BPSO3 (P1)

This crystal was derived from BPO4 (I-4) by replacing 25% of the O by S in an ordered pattern.

Structure relaxed by PBEsol in the program VASP. Relaxed separately: the machine-learned potential MACE-MPA-0.

Computing times, on virtual CPUs of a shared server
Method | k-points | One run
PBEsol (VASP) | 8×8×8 | 3.8 min on 1 CPU
MACE-MPA-0 | n/a | under 1 s on 1 CPU
One run is the wall time to compute the 6-atom cell from scratch, at fixed geometry with those k-points, plus any analysis of its bands, orbitals and charges, which differs between methods.

The formation energy's elemental references include orthorhombic P and the S8 molecule. In PBEsol, the conduction edge lies off the points of symmetry and was only roughly located, which at times puts the electron mass 10% or more off.

data_BPSO3
_symmetry_space_group_name_H-M 'P1'
_symmetry_Int_Tables_number 1
_cell_length_a 4.411
_cell_length_b 4.558
_cell_length_c 4.975
_cell_angle_alpha 65.31
_cell_angle_beta 89.81
_cell_angle_gamma 61.09
loop_
_atom_site_label
_atom_site_fract_x
_atom_site_fract_y
_atom_site_fract_z
B1 0.2789 0.4834 0.7724
S1 0.9148 0.7497 0.3867
O1 0.1377 0.2688 0.9841
O2 0.2764 0.7478 0.8652
O3 0.6353 0.2423 0.7551
P1 0.0068 0.0081 0.9866

B has 3 O at 1.45 to 1.48 and 1 S at 1.98 Å; P has 3 O at 1.55 to 1.56 and 1 S at 2.00 Å.

Property | PBEsol | MACE-MPA-0
Band gap (eV) | 4.75 | n/a
Formation energy (eV/atom) | −1.806 | −1.825
Volume per atom (Å³) | 12.84 | 13.31
Mean static permittivity | 6.1 | n/a
Bulk modulus (GPa) | 54 | 49
Harmonic-mean electron mass (m_e) | 1.161 | n/a
Harmonic-mean hole mass (m_e) | 2.12 | n/a
Long-wavelength refractive index | 1.85 | n/a
Shear modulus (GPa) | 51 | 51

In PBEsol the gap is indirect; the valence edge is mainly S p and O p.

At 0 K, PBEsol finds no imaginary vibration at the zone centre. Its PBEsol energy of mixing from BPO4 and BPS4 in the I-4 structure is +90 meV/atom.